Relaxed structures: AgReO4

Films of AgReO4 with (001) faces were cut to different thicknesses. Each has the bulk's composition, and bare surfaces. Indices refer to the conventional cell of the ordered crystal (I41/a). The in-plane lattice was held at the bulk's, and all atoms relaxed.

AgReO4 (I41/a), relaxed in r2SCAN (VASP):
{"group": "I4_1/a", "origin": 2, "cell": {"a": 5.361, "c": 11.57}, "sites": [["Ag", "4a", 0, 0.25, 0.125], ["O", "16f", 0.1378, 0.4818, 0.7103], ["Re", "4b", 0, 0.25, 0.625]]}

AgReO4 (I41/a), relaxed in PBE (VASP):
{"group": "I4_1/a", "origin": 2, "cell": {"a": 5.573, "c": 11.564}, "sites": [["Ag", "4b", 0, 0.25, 0.625], ["O", "16f", 0.124, 0.4787, 0.2119], ["Re", "4a", 0, 0.25, 0.125]]}

The (001) surface of AgReO4 (I41/a), 5.8 Å film, relaxed in r2SCAN (VASP):
12
Lattice="5.3609 0 0 0 5.3609 0 0 0 17.8804" pbc="T T F"
O 1.545 0.855 6.462
O 3.816 4.506 6.462
Re 2.68 0 7.45
Ag 0 2.68 7.653
O 3.564 1.216 8.385
O 1.797 4.145 8.385
O 0.884 1.216 9.495
O 4.477 4.145 9.495
Ag 2.68 2.68 10.228
Re 0 0 10.43
O 4.225 0.855 11.419
O 1.136 4.506 11.419

The (001) surface of AgReO4 (I41/a), 8.7 Å film, relaxed in r2SCAN (VASP):
18
Lattice="5.3609 0 0 0 5.3609 0 0 0 20.7721" pbc="T T F"
O 1.52 0.825 6.469
O 3.841 4.536 6.469
Re 2.68 0 7.458
Ag 0 2.68 7.597
O 3.516 1.234 8.408
O 1.845 4.127 8.408
O 0.806 1.216 9.416
O 4.555 4.145 9.416
Re 0 0 10.386
Ag 2.68 2.68 10.386
O 4.145 0.806 11.356
O 1.216 4.555 11.356
O 1.234 1.845 12.364
O 4.127 3.516 12.364
Ag 2.68 0 13.175
Re 0 2.68 13.314
O 4.536 1.52 14.303
O 0.825 3.841 14.303

The (001) surface of AgReO4 (I41/a), 11.6 Å film, relaxed in r2SCAN (VASP):
24
Lattice="5.3609 0 0 0 5.3609 0 0 0 23.6638" pbc="T T F"
O 1.515 0.82 6.461
O 3.846 4.541 6.461
Re 2.68 0 7.448
Ag 0 2.68 7.579
O 3.508 1.234 8.402
O 1.853 4.127 8.402
O 0.784 1.228 9.411
O 4.577 4.132 9.411
Re 0 0 10.384
Ag 2.68 2.68 10.368
O 4.13 0.765 11.366
O 1.231 4.596 11.366
O 1.231 1.915 12.298
O 4.13 3.446 12.298
Ag 2.68 0 13.296
Re 0 2.68 13.28
O 4.577 1.452 14.253
O 0.784 3.909 14.253
O 1.853 1.446 15.262
O 3.508 3.915 15.262
Ag 0 0 16.084
Re 2.68 2.68 16.216
O 3.846 1.861 17.203
O 1.515 3.5 17.203
